Cubic RuPdZn2 from first principles

RuPdZn2 was modelled from RuPdGa2 (Fm-3m) by replacing Ga by Zn.

The geometry is from r2SCAN (our DFT code, 500 eV cutoff) under symmetry constraints. Values from the hybrid HSE06 (our DFT code) follow a separate relaxation.

Computing times, on virtual CPUs of a shared AMD EPYC server
Method | k-points | One run
r2SCAN (our DFT code) | 10×10×10 | 14 s on 1 CPU
SCAN+rVV10 (VASP) | 10×10×10 | not given
SCAN (VASP) | 10×10×10 | not given
HISS (our DFT code) | 8×8×8 | 35 s on 2 CPUs
HSE06 (our DFT code) | 8×8×8 | 30 s on 2 CPUs
One run is the wall time to compute the 4-atom cell from scratch, at fixed geometry with those k-points, plus any analysis of its bands, orbitals and charges, which differs between methods.

The plasma energy is the unscreened one, from the bands' slopes on the Fermi surface, which was sampled on a fine grid of its own, and not on the k-mesh. It is not the plasmon's energy, which is shifted by transitions between bands. Among metals that have been measured, Drude fits to optical data mostly come within 10% of such values for simple and noble metals. They are up to about 40% lower for transition metals and their compounds, and lower still for strongly correlated ones. The resistivity is only the part that phonons cause in a perfect, ordered crystal, by the Boltzmann equation with harmonic phonons and no thermal expansion. In tests, half of 74 compounds measured 1.1 to 2 times r2SCAN's value, or 1.2 to 2.1 times PBEsol's, in part from their defects. A quarter measured more, carbides often several times as much, and a few about a third less than was computed. HSE06 tends to make a metal's bands too wide and its moments too large, so a GGA is often nearer to measurement.

Formation energy (eV/atom): r2SCAN gives −0.219, HSE06 gives −0.274
Volume per atom (Å³): r2SCAN gives 13.58, HSE06 gives 13.69
Resistivity from phonons at 300 K (mean over directions), in μΩ cm: r2SCAN gives 5.9
Drude plasma energy (mean over directions), in eV: r2SCAN gives 6.25

It has no band gap in r2SCAN, and the states at the Fermi level are mainly Ru d. It has none in HISS or HSE06 either.

At 0 K, r2SCAN finds no imaginary vibration in a supercell of 256 atoms.

{"space_group": "Fm-3m (No. 225)", "abc_angstrom": [6.011, 6.011, 6.011], "angles": [90, 90, 90], "sites": [["Zn", "8c", 0.25, 0.25, 0.25], ["Ru", "4a", 0, 0, 0], ["Pd", "4b", 0, 0, 0.5]]}